Crystal record: CuRuBr6 (C2/m)

The starting structure is a calculated one from the Alexandria database (agm005788307).

r2SCAN+rVV10: meta-GGA DFT (VASP), gave the structure
rev-vdW-DF2: plane-wave DFT (VASP), relaxed for itself
mTASK: meta-GGA DFT (VASP), at the r2SCAN+rVV10 geometry

Computing times, on virtual CPUs of a shared Intel Xeon server
Method | k-points | One run
r2SCAN+rVV10 (VASP) | 7×7×6 | 14 min on 16 CPUs
rev-vdW-DF2 (VASP) | 7×7×6 | 13 min on 16 CPUs
mTASK (VASP) | 7×7×6 | 45 min on 16 CPUs
HSE06 (VASP) | 4×4×3 | 23 min on 16 CPUs
One run is the wall time to compute the 8-atom cell from scratch, at fixed geometry with those k-points, plus any analysis of its bands, orbitals and charges, which differs between methods.

r2SCAN+rVV10 tends to overstate a metal's moments. r2SCAN+rVV10 often misses the gap of magnetic compounds like this one. The formation energy's elemental references include the Br2 molecule. mTASK is a more strongly nonlocal form of the meta-GGA TASK, made for the gaps of low-dimensional materials. The density of states is a broadened average over interpolated bands, and can be 20% or more from the value at the Fermi level itself. The spins were started parallel, and another order may lie lower.

The crystal is monoclinic (C2/m). Its primitive cell in extended XYZ format, in Å:
8
Lattice="3.2706 -5.3729 -0.2206 3.2706 5.3729 -0.2206 -3.4981 0 6.2736" pbc="T T T"
Cu 0 0 0
Br 0.363 0 4.331
Br 2.68 0 1.501
Br 2.438 -3.684 1.303
Br 0.605 3.684 4.53
Br 0.605 -3.684 4.53
Br 2.438 3.684 1.303
Ru -1.749 0 3.137

Property | r2SCAN+rVV10 | rev-vdW-DF2 | mTASK
Formation energy (eV/atom) | −0.576 | n/a | n/a
Spin moment per atom (μB) | 0.25 | 0.12 | 0.38
Volume per atom (Å³) | 26.52 | n/a | n/a
Density of states at E_F (states/eV per atom) | 0.51 | 0.61 | n/a

It has no band gap in r2SCAN+rVV10, and the states at the Fermi level are mainly Br p and Cu d. Local-orbital LDA in the program SIESTA disagrees on the density of states at E_F, giving 1.02 states/eV per atom. All-electron LDA in the program FLEUR disagrees on the density of states at E_F, giving 0.99 states/eV per atom. PBEsol+DMFT in the program w2dynamics has no result, as it moved more charge than its fixed density allows.